Relaxed structures: HfTiSi

Films of HfTiSi with (010) faces were cut to different thicknesses. Each has the bulk's composition, and bare surfaces. Indices refer to the conventional cell of the ordered crystal (Pnma). The in-plane lattice was held at the bulk's, and all atoms relaxed.

HfTiSi (Pnma), relaxed in PBEsol:
{"group": "Pnma", "cell": {"a": 6.821, "b": 3.647, "c": 8.114}, "sites": [["Hf", "4c", 0.0451, 0.25, 0.8328], ["Si", "4c", 0.2477, 0.75, 0.6363], ["Ti", "4c", 0.1277, 0.25, 0.4387]]}

The (010) surface of HfTiSi (Pnma), 3.6 Å film, relaxed in r2SCAN:
12
Lattice="8.1074 0 0 0 6.8455 0 0 0 14.8234" pbc="T T F"
Ti 3.422 0.763 6.401
Ti 0.632 4.186 6.401
Si 0.928 1.66 6.609
Si 3.125 5.083 6.609
Hf 6.649 0.403 6.679
Hf 5.512 3.826 6.679
Hf 2.596 3.019 8.145
Hf 1.458 6.442 8.145
Si 4.982 1.763 8.214
Si 7.179 5.186 8.214
Ti 7.476 2.66 8.422
Ti 4.685 6.083 8.422

The (010) surface of HfTiSi (Pnma), 3.6 Å film, relaxed in PBEsol:
12
Lattice="8.1142 0 0 0 6.8208 0 0 0 14.8234" pbc="T T F"
Ti 3.434 0.769 6.425
Ti 0.623 4.179 6.425
Si 0.93 1.649 6.596
Si 3.127 5.059 6.596
Hf 6.645 0.402 6.695
Hf 5.526 3.813 6.695
Hf 2.588 3.008 8.128
Hf 1.469 6.418 8.128
Si 4.987 1.761 8.228
Si 7.184 5.172 8.228
Ti 7.491 2.642 8.398
Ti 4.68 6.052 8.398

The (010) surface of HfTiSi (Pnma), 5.5 Å film, relaxed in r2SCAN:
18
Lattice="8.1074 0 0 0 6.8455 0 0 0 16.6467" pbc="T T F"
Ti 3.464 0.843 6.393
Si 1.033 1.72 6.44
Ti 0.59 4.266 6.393
Si 3.02 5.142 6.44
Hf 6.743 0.347 6.768
Hf 5.418 3.77 6.768
Si 4.972 1.662 8.323
Ti 7.576 2.533 8.323
Hf 2.627 3.162 8.323
Si 7.189 5.085 8.323
Ti 4.585 5.956 8.323
Hf 1.427 6.585 8.323
Hf 6.743 0.347 9.878
Hf 5.418 3.77 9.878
Si 1.033 1.72 10.206
Si 3.02 5.142 10.206
Ti 3.464 0.843 10.253
Ti 0.59 4.266 10.253

The (010) surface of HfTiSi (Pnma), 5.5 Å film, relaxed in PBEsol:
18
Lattice="8.1142 0 0 0 6.8208 0 0 0 16.6467" pbc="T T F"
Ti 3.456 0.837 6.434
Ti 0.601 4.248 6.434
Si 1.032 1.711 6.471
Si 3.025 5.122 6.471
Hf 6.749 0.354 6.785
Hf 5.423 3.765 6.785
Si 4.971 1.662 8.323
Ti 7.564 2.52 8.323
Hf 2.63 3.143 8.323
Si 7.2 5.072 8.323
Ti 4.608 5.93 8.323
Hf 1.427 6.553 8.323
Hf 6.749 0.354 9.862
Hf 5.423 3.765 9.862
Ti 3.456 0.837 10.213
Si 1.032 1.711 10.176
Ti 0.601 4.248 10.213
Si 3.025 5.122 10.176

The (010) surface of HfTiSi (Pnma), 7.3 Å film, relaxed in r2SCAN:
24
Lattice="8.1074 0 0 0 6.8455 0 0 0 18.4701" pbc="T T F"
Ti 3.477 0.859 6.435
Ti 0.577 4.282 6.435
Si 1.028 1.741 6.472
Si 3.026 5.163 6.472
Hf 6.764 0.361 6.648
Hf 5.397 3.784 6.648
Si 5.089 1.694 8.266
Ti 7.559 2.54 8.342
Hf 2.663 3.154 8.304
Si 7.072 5.117 8.266
Ti 4.602 5.962 8.342
Hf 1.39 6.576 8.304
Ti 3.505 0.883 10.128
Ti 0.548 4.306 10.128
Hf 6.717 0.269 10.166
Si 1.035 1.729 10.204
Hf 5.444 3.692 10.166
Si 3.018 5.151 10.204
Hf 2.71 3.062 11.822
Hf 1.343 6.484 11.822
Si 5.081 1.682 11.998
Ti 7.531 2.563 12.035
Si 7.08 5.105 11.998
Ti 4.63 5.986 12.035

The (010) surface of HfTiSi (Pnma), 7.3 Å film, relaxed in PBEsol:
24
Lattice="8.1142 0 0 0 6.8208 0 0 0 18.4701" pbc="T T F"
Ti 3.476 0.85 6.48
Si 1.036 1.73 6.519
Ti 0.581 4.26 6.48
Si 3.021 5.14 6.519
Hf 6.777 0.376 6.69
Hf 5.395 3.786 6.69
Si 5.088 1.695 8.282
Hf 2.663 3.134 8.314
Si 7.084 5.106 8.282
Hf 1.394 6.544 8.314
Ti 7.555 2.536 8.354
Ti 4.616 5.947 8.354
Ti 3.498 0.874 10.116
Ti 0.559 4.284 10.116
Hf 6.72 0.277 10.156
Si 1.031 1.715 10.188
Hf 5.451 3.687 10.156
Si 3.026 5.125 10.188
Hf 2.72 3.035 11.78
Hf 1.338 6.445 11.78
Si 5.093 1.681 11.951
Ti 7.533 2.561 11.99
Si 7.078 5.091 11.951
Ti 4.638 5.971 11.99

The (010) surface of HfTiSi (Pnma), 9.1 Å film, relaxed in r2SCAN:
30
Lattice="8.1074 0 0 0 6.8455 0 0 0 20.2934" pbc="T T F"
Ti 3.484 0.852 6.407
Si 1.034 1.731 6.446
Ti 0.569 4.275 6.407
Si 3.019 5.154 6.446
Hf 6.773 0.353 6.652
Hf 5.388 3.776 6.652
Si 5.092 1.677 8.262
Ti 7.571 2.538 8.334
Hf 2.665 3.136 8.284
Si 7.069 5.099 8.262
Ti 4.591 5.961 8.334
Hf 1.389 6.559 8.284
Hf 6.748 0.27 10.147
Ti 3.54 0.881 10.147
Si 1.088 1.72 10.147
Hf 5.413 3.693 10.147
Ti 0.514 4.304 10.147
Si 2.966 5.143 10.147
Si 5.092 1.677 12.032
Ti 7.571 2.538 11.959
Hf 2.665 3.136 12.01
Si 7.069 5.099 12.032
Ti 4.591 5.961 11.959
Hf 1.389 6.559 12.01
Hf 6.773 0.353 13.641
Hf 5.388 3.776 13.641
Si 1.034 1.731 13.848
Si 3.019 5.154 13.848
Ti 3.484 0.852 13.886
Ti 0.569 4.275 13.886

The (010) surface of HfTiSi (Pnma), 9.1 Å film, relaxed in PBEsol:
30
Lattice="8.1142 0 0 0 6.8208 0 0 0 20.2934" pbc="T T F"
Ti 3.483 0.842 6.471
Si 1.043 1.721 6.507
Ti 0.574 4.252 6.471
Si 3.014 5.131 6.507
Hf 6.784 0.364 6.706
Hf 5.387 3.775 6.706
Si 5.092 1.677 8.293
Hf 2.668 3.115 8.311
Si 7.079 5.088 8.293
Hf 1.389 6.526 8.311
Ti 7.566 2.532 8.361
Ti 4.605 5.942 8.361
Hf 6.742 0.278 10.147
Ti 3.527 0.871 10.147
Si 1.086 1.709 10.147
Hf 5.429 3.688 10.147
Ti 0.53 4.282 10.147
Si 2.971 5.119 10.147
Ti 7.566 2.532 11.932
Ti 4.605 5.942 11.932
Si 5.092 1.677 12
Hf 2.668 3.115 11.983
Si 7.079 5.088 12
Hf 1.389 6.526 11.983
Hf 6.784 0.364 13.587
Hf 5.387 3.775 13.587
Ti 3.483 0.842 13.823
Si 1.043 1.721 13.787
Ti 0.574 4.252 13.823
Si 3.014 5.131 13.787
